Relaxed structures: WMo3Se2Te6

The amount of Bi in WMo3Se2Te6 was varied, by putting it in place of one Te atom (site 5 of 6) in cells of 24 and 12 atoms. In each cell the atoms and the lattice relaxed.

Bi substituting for Te (site 5 of 6) in WMo3Se2Te6 (Pm), 8.33% Bi, relaxed in r2SCAN+rVV10 (VASP):
24
Lattice="6.0283 -3.4785 -0.0127 -6.0283 -3.4785 0.0127 0.0331 3.4785 -14.0224" pbc="T T T"
Te -3.997 0 -12.394
Te 2.017 0 -12.397
Se -0.988 -1.736 -12.188
Se -0.988 1.736 -12.188
Mo 0.99 -1.762 -10.603
Mo -1.965 0 -10.606
Mo 4.083 0 -10.608
Mo 0.99 1.762 -10.603
Te 2.042 0 -8.81
Te -0.994 -1.74 -8.73
Te 5.034 -1.738 -8.743
Bi 2.046 -3.479 -8.566
Te -5.014 -1.744 -5.328
Te 1.014 -1.735 -5.341
Se -1.996 -3.479 -5.127
Se -1.996 0 -5.125
W -1.028 -5.217 -3.533
Mo -3.968 -3.479 -3.513
Mo 2.057 -3.479 -3.53
W -1.028 -1.74 -3.533
Te 1.012 -5.217 -1.733
Te -1.981 -3.479 -1.661
Te 4.044 -3.479 -1.676
Te 1.012 -1.74 -1.733

Bi substituting for Te (site 5 of 6) in WMo3Se2Te6 (Pm), 8.33% Bi, relaxed in rev-vdW-DF2 (VASP):
24
Lattice="6.0124 -3.4709 -0.014 -6.0124 -3.4709 0.014 0.0362 3.4709 -13.8991" pbc="T T T"
Te -3.984 0 -12.322
Te 2.012 0 -12.321
Se -0.979 -1.731 -12.117
Se -0.979 1.731 -12.117
Mo 0.993 -1.761 -10.512
Mo -1.958 0 -10.518
Mo 4.076 0 -10.522
Mo 0.993 1.761 -10.512
Te 2.042 0 -8.703
Te -0.987 -1.736 -8.625
Te 5.025 -1.735 -8.639
Bi 2.048 -3.471 -8.457
Te -5 -1.741 -5.31
Te 1.013 -1.73 -5.323
Se -1.995 -3.471 -5.116
Se -1.995 0 -5.113
W -1.028 -5.205 -3.5
Mo -3.957 -3.471 -3.476
Mo 2.051 -3.471 -3.496
W -1.028 -1.736 -3.5
Te 1.009 -5.205 -1.68
Te 1.009 -1.736 -1.68
Te -1.977 -3.471 -1.606
Te 4.032 -3.471 -1.622
